Relaxed structures: SnGeSeTe

Films of SnGeSeTe with (11-20) faces were cut to different thicknesses. Each has the bulk's composition, and bare surfaces. The in-plane lattice was held at the bulk's, and all atoms relaxed.

The (11-20) surface of SnGeSeTe (R3m), 4.2 Å film, relaxed in r2SCAN (VASP):
8
Lattice="7.7411 0.1131 0 -2.3863 6.8838 0 0 0 15.0907" pbc="T T F"
Sn 6.328 3.631 6.542
Ge 3.825 0.137 6.643
Te 1.558 1.724 6.672
Se 4.062 5.117 6.916
Se 5.255 1.675 8.174
Ge 2.632 3.579 8.447
Te 0.365 5.166 8.419
Sn 7.521 0.189 8.549

The (11-20) surface of SnGeSeTe (R3m), 6.3 Å film, relaxed in r2SCAN (VASP):
12
Lattice="7.7411 0.1131 0 -2.3863 6.8838 0 0 0 17.1813" pbc="T T F"
Te 1.713 1.784 6.485
Sn 6.166 3.579 6.569
Se 4.18 5.158 6.678
Ge 3.711 0.254 6.761
Se 5.125 1.698 8.591
Ge 2.772 3.501 8.591
Te 0.21 5.063 8.591
Sn 5.288 6.896 8.591
Ge 3.711 0.254 10.421
Se 4.18 5.158 10.503
Sn 6.166 3.579 10.613
Te 1.713 1.784 10.696

The (11-20) surface of SnGeSeTe (R3m), 8.4 Å film, relaxed in r2SCAN (VASP):
16
Lattice="7.7411 0.1131 0 -2.3863 6.8838 0 0 0 19.272" pbc="T T F"
Te 1.578 1.743 6.471
Sn 6.267 3.586 6.504
Ge 3.835 0.213 6.652
Se 4.057 5.119 6.698
Se 5.244 1.707 8.297
Ge 2.65 3.55 8.282
Te 0.343 5.163 8.345
Sn 7.574 0.136 8.372
Te 1.536 1.721 10.927
Sn 6.381 3.578 10.9
Ge 3.843 0.108 10.99
Se 4.05 5.149 10.975
Se 5.25 1.677 12.574
Ge 2.642 3.655 12.62
Sn 7.46 0.144 12.768
Te 0.385 5.185 12.801
